Relaxed structures: CoZrP2

A uniaxial stress strained CoZrP2 along [001]. Positive strain is tensile. Indices refer to the conventional cell of the ordered crystal (P4/nmm). The atoms and the rest of the lattice relaxed, so that the only stress is the imposed one.

CoZrP2 (P4/nmm), +1% uniaxial strain along [001], relaxed in PBE:
{"group": "P4/nmm", "origin": 2, "cell": {"a": 3.587, "c": 9.002}, "sites": [["Co", "2b", 0.25, 0.75, 0.5], ["P", "2a", 0.25, 0.75, 0], ["P", "2c", 0.25, 0.25, 0.3507], ["Zr", "2c", 0.25, 0.25, 0.7685]]}

CoZrP2 (P4/nmm), +2% uniaxial strain along [001], relaxed in PBE:
{"group": "P4/nmm", "origin": 2, "cell": {"a": 3.578, "c": 9.091}, "sites": [["Co", "2b", 0.25, 0.75, 0.5], ["P", "2a", 0.25, 0.75, 0], ["P", "2c", 0.25, 0.25, 0.3512], ["Zr", "2c", 0.25, 0.25, 0.7687]]}

CoZrP2 (P4/nmm), +3% uniaxial strain along [001], relaxed in PBE:
{"group": "P4/nmm", "origin": 2, "cell": {"a": 3.569, "c": 9.18}, "sites": [["Co", "2b", 0.25, 0.75, 0.5], ["P", "2a", 0.25, 0.75, 0], ["P", "2c", 0.25, 0.25, 0.3516], ["Zr", "2c", 0.25, 0.25, 0.7688]]}

CoZrP2 (P4/nmm), +3% uniaxial strain along [001], relaxed in r2SCAN:
{"group": "P4/nmm", "origin": 2, "cell": {"a": 3.55, "c": 9.185}, "sites": [["Co", "2b", 0.25, 0.75, 0.5], ["P", "2a", 0.25, 0.75, 0], ["P", "2c", 0.25, 0.25, 0.3537], ["Zr", "2c", 0.25, 0.25, 0.7685]]}

CoZrP2 (P4/nmm), +3% uniaxial strain along [001], other dimensions held, relaxed in PBE:
{"group": "P4/nmm", "origin": 2, "cell": {"a": 3.596, "c": 9.18}, "sites": [["Co", "2b", 0.25, 0.75, 0.5], ["P", "2a", 0.25, 0.75, 0], ["P", "2c", 0.25, 0.25, 0.3523], ["Zr", "2c", 0.25, 0.25, 0.7686]]}
